Zr3Ti3Ta2N2 (Fmmm)

Zr3Ti3Ta2N2 was built from Ti3TaN (Pm-3m) by replacing 50% of the Ti by Zr in an ordered pattern.

Our DFT code relaxed the cell in r2SCAN, with our DFT code's soft PAW datasets, plane waves to 500 eV, Gaussian smearing of 0.1 eV. A copy was also relaxed with the hybrid HSE06 (our DFT code) and PBEsol (our DFT code).

Computing times, on virtual CPUs of a shared Intel Xeon server
Method | k-points | One run
r2SCAN (our DFT code) | 8×8×8 | 3.1 min on 1 CPU
r2SCAN (VASP) | 8×8×8 | not given
PBEsol (our DFT code) | 8×8×8 | 2.3 min on 1 CPU
TM (VASP) | 8×8×8 | not given
r2SCAN+SOC (our DFT code) | 8×8×8 | 2.4 min on 4 CPUs
HSE06 (our DFT code) | 8×8×8 | 86 s on 12 CPUs
HSEsol (our DFT code) | 8×8×8 | 68 s on 12 CPUs
One run is the wall time to compute the 10-atom cell from scratch, at fixed geometry with those k-points, plus any analysis of its bands, orbitals and charges, which differs between methods.

HSE06 tends to make a metal's bands too wide and its moments too large, so a GGA is often nearer to measurement. The density of states is a broadened average over interpolated bands, and can be 20% or more from the value at the Fermi level itself.

The crystal is orthorhombic (Fmmm). Its primitive cell in extended XYZ format, in Å:
10
Lattice="4.374 0 4.5435 0 4.0888 4.5435 -4.374 0 4.5435" pbc="T T T"
N -2.267 2.044 6.815
N 2.267 2.044 6.815
Ti 0 2.044 2.272
Ti 2.187 0 2.272
Ti -2.187 0 2.272
Zr 0 2.044 6.815
Zr -2.187 2.044 4.543
Zr 2.187 2.044 4.543
Ta 0 0 0
Ta 0 0 4.543

Property | Method and value
Formation energy (eV/atom) | r2SCAN gives −0.750, HSE06 gives −0.731, PBEsol gives −0.742
Volume per atom (Å³) | r2SCAN gives 16.25, HSE06 gives 16.12, PBEsol gives 15.82
Bulk modulus (GPa) | PBEsol gives 177
Density of states within 0.4 eV of E_F (states/eV per atom) | r2SCAN gives 0.72, HSE06 gives 0.52, PBEsol gives 0.80
Shear modulus (GPa) | PBEsol gives 87

It has no band gap in r2SCAN, and the states at the Fermi level are mainly Ti d, Ta d and Zr d. It has none in HSE06 or HSEsol either. The machine-learned potential SevenNet-l3i5 disagrees on the shear modulus, giving 38 GPa.

At 0 K, PBEsol finds no imaginary vibration at the zone centre, though the machine-learned potential SevenNet-l3i5 finds it unstable, with imaginary vibration at the zone centre (down to 60i cm⁻¹).